Relaxed structures: Mn2CoAl

The amount of Sb in Mn2CoAl was varied, by putting it in place of one Al atom in cells of 64, 32 and 16 atoms. In each cell the atoms and the lattice relaxed.

Mn2CoAl (F-43m), spin-polarized, relaxed in PBEsol+U (VASP):
{"group": "F-43m", "cell": {"a": 6.03}, "sites": [["Al", "4d", 0.25, 0.25, 0.75], ["Co", "4b", 0, 0, 0.5], ["Mn", "4a", 0, 0, 0], ["Mn", "4c", 0.25, 0.25, 0.25]]}

Mn2CoAl (F-43m), spin-polarized, relaxed in MS-B86bl (VASP):
{"group": "F-43m", "cell": {"a": 5.911}, "sites": [["Al", "4d", 0.25, 0.25, 0.75], ["Co", "4b", 0, 0, 0.5], ["Mn", "4a", 0, 0, 0], ["Mn", "4c", 0.25, 0.25, 0.25]]}

Mn2CoAl (F-43m), spin-polarized, relaxed in HSE06 (VASP):
{"group": "F-43m", "cell": {"a": 5.992}, "sites": [["Al", "4d", 0.25, 0.25, 0.75], ["Co", "4b", 0, 0, 0.5], ["Mn", "4a", 0, 0, 0], ["Mn", "4c", 0.25, 0.25, 0.25]]}

Mn2CoAl (F-43m), spin-polarized, relaxed in vdW-DF2 (SIESTA):
{"group": "F-43m", "cell": {"a": 6.048}, "sites": [["Al", "4d", 0.25, 0.25, 0.75], ["Co", "4b", 0, 0, 0.5], ["Mn", "4a", 0, 0, 0], ["Mn", "4c", 0.25, 0.25, 0.25]]}

Sb substituting for Al in Mn2CoAl (F-43m), 6.25% Sb, spin-polarized, relaxed in r2SCAN (our DFT code):
{"group": "I-43m", "cell": {"a": 11.858}, "sites": [["Al", "6b", 0, 0, 0.5], ["Al", "24g", 0.0019, 0.2504, 0.2504], ["Co", "8c", 0.1264, 0.1264, 0.1264], ["Co", "24g", 0.1253, 0.1253, 0.6254], ["Mn", "8c", 0.1311, 0.1311, 0.8689], ["Mn", "8c", 0.247, 0.247, 0.247], ["Mn", "12d", 0, 0.25, 0.5], ["Mn", "12e", 0, 0, 0.2516], ["Mn", "24g", 0.1231, 0.3748, 0.6252], ["Sb", "2a", 0, 0, 0]]}

Sb substituting for Al in Mn2CoAl (F-43m), 6.25% Sb, spin-polarized, relaxed in PBEsol (our DFT code) (doubtful):
{"group": "I-43m", "cell": {"a": 11.327}, "sites": [["Al", "6b", 0, 0, 0.5], ["Al", "24g", 0.0002, 0.2506, 0.7494], ["Co", "8c", 0.1272, 0.1272, 0.1272], ["Co", "24g", 0.1248, 0.3748, 0.3748], ["Mn", "8c", 0.1278, 0.1278, 0.8722], ["Mn", "8c", 0.25, 0.25, 0.75], ["Mn", "12d", 0, 0.25, 0.5], ["Mn", "12e", 0, 0, 0.2544], ["Mn", "24g", 0.1249, 0.1249, 0.375], ["Sb", "2a", 0, 0, 0]]}

Sb substituting for Al in Mn2CoAl (F-43m), 12.5% Sb, spin-polarized, relaxed in r2SCAN (our DFT code):
{"group": "F-43m", "cell": {"a": 11.907}, "sites": [["Al", "4b", 0, 0, 0.5], ["Al", "24g", 0.0015, 0.25, 0.75], ["Co", "16e", 0.1256, 0.1256, 0.3744], ["Co", "16e", 0.1266, 0.1266, 0.8734], ["Mn", "4c", 0.25, 0.25, 0.25], ["Mn", "4d", 0.25, 0.25, 0.75], ["Mn", "16e", 0.1251, 0.1251, 0.6251], ["Mn", "16e", 0.129, 0.129, 0.129], ["Mn", "24f", 0, 0, 0.2518], ["Sb", "4a", 0, 0, 0]]}

Sb substituting for Al in Mn2CoAl (F-43m), 12.5% Sb, spin-polarized, relaxed in PBEsol (our DFT code) (doubtful):
{"group": "F-43m", "cell": {"a": 11.364}, "sites": [["Al", "4b", 0, 0, 0.5], ["Al", "24g", 0.0002, 0.25, 0.25], ["Co", "16e", 0.1252, 0.1252, 0.3748], ["Co", "16e", 0.1273, 0.1273, 0.8727], ["Mn", "4c", 0.25, 0.25, 0.25], ["Mn", "4d", 0.25, 0.25, 0.75], ["Mn", "16e", 0.1249, 0.1249, 0.6249], ["Mn", "16e", 0.1276, 0.1276, 0.1276], ["Mn", "24f", 0, 0, 0.2539], ["Sb", "4a", 0, 0, 0]]}

Sb substituting for Al in Mn2CoAl (F-43m), 25% Sb, spin-polarized, relaxed in r2SCAN (our DFT code):
{"group": "P-43m", "cell": {"a": 5.997}, "sites": [["Al", "3d", 0, 0, 0.5], ["Co", "4e", 0.2448, 0.2448, 0.7552], ["Mn", "1a", 0, 0, 0], ["Mn", "3c", 0, 0.5, 0.5], ["Mn", "4e", 0.2412, 0.2412, 0.2412], ["Sb", "1b", 0.5, 0.5, 0.5]]}

Sb substituting for Al in Mn2CoAl (F-43m), 25% Sb, spin-polarized, relaxed in PBEsol (our DFT code) (doubtful):
{"group": "P-43m", "cell": {"a": 5.715}, "sites": [["Al", "3d", 0, 0, 0.5], ["Co", "4e", 0.2451, 0.2451, 0.7549], ["Mn", "1a", 0, 0, 0], ["Mn", "3c", 0, 0.5, 0.5], ["Mn", "4e", 0.2453, 0.2453, 0.2453], ["Sb", "1b", 0.5, 0.5, 0.5]]}

Sb substituting for Al in Mn2CoAl (F-43m), 25% Sb, spin-polarized, relaxed in MS-B86bl (VASP):
{"group": "P-43m", "cell": {"a": 6.0}, "sites": [["Al", "3d", 0, 0, 0.5], ["Co", "4e", 0.2447, 0.2447, 0.7553], ["Mn", "1a", 0, 0, 0], ["Mn", "3c", 0, 0.5, 0.5], ["Mn", "4e", 0.2415, 0.2415, 0.2415], ["Sb", "1b", 0.5, 0.5, 0.5]]}

Sb substituting for Al in Mn2CoAl (F-43m), 25% Sb, spin-polarized, relaxed in SCAN (VASP):
{"group": "P-43m", "cell": {"a": 5.963}, "sites": [["Al", "3d", 0, 0, 0.5], ["Co", "4e", 0.2439, 0.2439, 0.7561], ["Mn", "1a", 0, 0, 0], ["Mn", "3c", 0, 0.5, 0.5], ["Mn", "4e", 0.2409, 0.2409, 0.2409], ["Sb", "1b", 0.5, 0.5, 0.5]]}

Sb substituting for Al in Mn2CoAl (F-43m), 25% Sb, spin-polarized, relaxed in vdW-DF2 (SIESTA):
{"group": "P-43m", "cell": {"a": 6.094}, "sites": [["Al", "3d", 0, 0, 0.5], ["Co", "4e", 0.2401, 0.2401, 0.7599], ["Mn", "1a", 0, 0, 0], ["Mn", "3c", 0, 0.5, 0.5], ["Mn", "4e", 0.2366, 0.2366, 0.2366], ["Sb", "1b", 0.5, 0.5, 0.5]]}
